Tetragonal Mo2GeSi3 from first principles

This crystal was derived from W2GeSi3 (P4/nmm; itself made from WSi2 by substitution) by replacing W by Mo.

We optimised the atoms and lattice with plane-wave r2SCAN in our DFT code, keeping the symmetry. For comparison we relaxed it with PBEsol (our DFT code).

Computing times, on virtual CPUs of a shared AMD EPYC server
Method | k-points | One run
r2SCAN (our DFT code) | 7×7×4 | 44 s on 1 CPU
PBEsol (our DFT code) | 7×7×4 | 25 s on 1 CPU
r2SCAN+D3(BJ)-ATM+SOC (our DFT code) | 7×7×4 | 93 s on 1 CPU
HSE06 (our DFT code) | 7×7×4 | 46 s on 6 CPUs
HISS (our DFT code) | 7×7×4 | 49 s on 6 CPUs
PBEsol+DMFT (w2dynamics) | 8×8×4 | not given
One run is the wall time to compute the 12-atom cell from scratch, at fixed geometry with those k-points, plus any analysis of its bands, orbitals and charges, which differs between methods. DMFT's k-points and times are for primitive cells, which can have fewer atoms, and one run covers its bands and all the iterations of its loop.

The resistivity is only the part that phonons cause in a perfect, ordered crystal, by the Boltzmann equation with harmonic phonons and no thermal expansion. In tests, half of 74 compounds measured 1.1 to 2 times r2SCAN's value, or 1.2 to 2.1 times PBEsol's, in part from their defects. A quarter measured more, carbides often several times as much, and a few about a third less than was computed. The mean over directions is the inverse of the mean conductivity, and is near a polycrystal's value.

Tetragonal, P4/nmm (No. 129, origin choice 1), with a = 4.571 Å, c = 7.908 Å
Si 4f (0, 0, 0.338), 2c (1/2, 0, 0.166)
Ge 2c (0, 1/2, 0.166)
Mo 2a (0, 0, 0), 2c (1/2, 0, 0.497)

Property | r2SCAN | PBEsol
Formation energy (eV/atom) | −0.358 | −0.497
Volume per atom (Å³) | 13.77 | 13.65
Resistivity from phonons at 300 K (mean over directions), in μΩ cm | 17.9 | 17.9
Bulk modulus (GPa) | n/a | 210

It has no band gap in r2SCAN, and the states at the Fermi level are mainly Mo d. It has none in HSE06 or HISS either. TM in the program VASP has no result, as its relaxation didn't settle in 14 steps. Dynamical mean-field theory (PBEsol+DMFT in w2dynamics; U = 3.2 eV and J = 0.53 eV on Mo d) describes the paramagnet at 600 K. Such results depend on U and J. The paramagnet is a Fermi liquid. It has a mass enhancement of 1.1 and no large unscreened d moment.

At 0 K, r2SCAN finds no imaginary vibration in a supercell of 216 atoms.